Magnetic moments of CsYNiF6 (Imma)

The starting structure is that of CsMgInF6 (Imma), with Mg replaced by Ni, and In replaced by Y.

VASP relaxed the atoms and the lattice in PBE+U, with PBE PAW potentials (F, Ni_pv, Y_sv, Cs_sv), a 520 eV cutoff, Gaussian smearing of 0.05 eV, U = 6.2 eV on Ni d and 4×4×4 k-points along the computed cell's own vectors. r2SCAN was run once at that geometry, with no U, from the same starting spins. The spins are collinear and spin–orbit coupling is left out, so no moment has an orbital part. An atom's moment is the part within a sphere round it, so the atoms' moments needn't add up to the cell's. In a test, such moments on V to Ni lay typically 0.2 to 0.4 μB from measured ordered moments. In a test, a search of spin orders like the one below ended with antiparallel spins for three in four known antiferromagnets, and with parallel ones for seven in eight ferromagnets.

Computing times, on virtual CPUs of a shared server
Method | k-points | Work | Runs | Total CPU time
PBE+U (VASP) | 4×4×4 | 1 cell of 18 atoms, relaxed | 5 | 4.2 h
r2SCAN (VASP) | 4×4×4 | 1 cell of 18 atoms, fixed geometry | 1 | 2.1 h
A total includes any relaxation, mostly from another method's geometry, and further runs for band edges, spin states, other properties or references, whose cells and meshes can differ.

The PBE+U formation energy is against the pure elements, each relaxed by the same method but with no U on Ni. It includes the fitted corrections of Wang et al. (2021) that the Materials Project uses: −0.462 eV for each F and −2.541 eV for each Ni. In a test on known compounds, such values lay typically 0.05 eV per atom from measured enthalpies, and over 0.18 in one case of ten. It doesn't show whether the crystal is stable against other compounds.

The crystal is orthorhombic (Imma). Its 18-atom cell in POSCAR format:
CsYNiF6
1.0
-3.8444 4.0522 5.4395
3.8444 -4.0522 5.4395
3.8444 4.0522 -5.4395
F Ni Y Cs
12 2 2 2
Direct
0.5487 0.332 0.6411
0.8092 0.668 0.7167
0.4513 0.0925 0.7833
0.1908 0.9075 0.8589
0.4513 0.668 0.3589
0.1908 0.332 0.2833
0.5487 0.9075 0.2167
0.8092 0.0925 0.1411
0.8331 0.0831 0.75
0.1669 0.9169 0.25
0.5464 0.2964 0.25
0.4536 0.7036 0.75
0.5 0 0
0.5 0.5 0.5
0.5 0 0.5
0 0 0
0.8265 0.5765 0.25
0.1735 0.4235 0.75

Spin moments in μB, in the same order of atoms:
PBE+U: −0.02 −0.02 0.02 0.02 −0.02 −0.02 0.02 0.02 0.00 0.00 0.00 0.00 1.84 −1.84 0.00 0.00 0.00 0.00
r2SCAN: −0.03 −0.03 0.03 0.03 −0.03 −0.03 0.03 0.03 0.00 0.00 0.00 0.00 1.76 −1.76 0.00 0.00 0.00 0.00

Net spin moment of the 18-atom cell: PBE+U gives 0.00 μB, r2SCAN gives 0.00 μB
Formation energy: PBE+U gives −3.452 eV/atom
Volume: PBE+U gives 18.83 Å³ per atom

In PBE+U the state given has antiparallel spins that cancel, and a gap at the computed k-points. Its spins started with sizes of 3 μB on Ni. The crystal was first relaxed from a start with parallel spins, and one other pattern of signs was then tried at that geometry. That lay 10 meV per atom of Ni below the first state, so it was relaxed in its turn and is the one given. The first had parallel spins, with a net moment of 4.00 μB for this cell. An order that wasn't tried may lie lower. The relaxation kept the symmetry of the atoms and their starting spins. Any distortions of under 0.02 Å were then averaged out.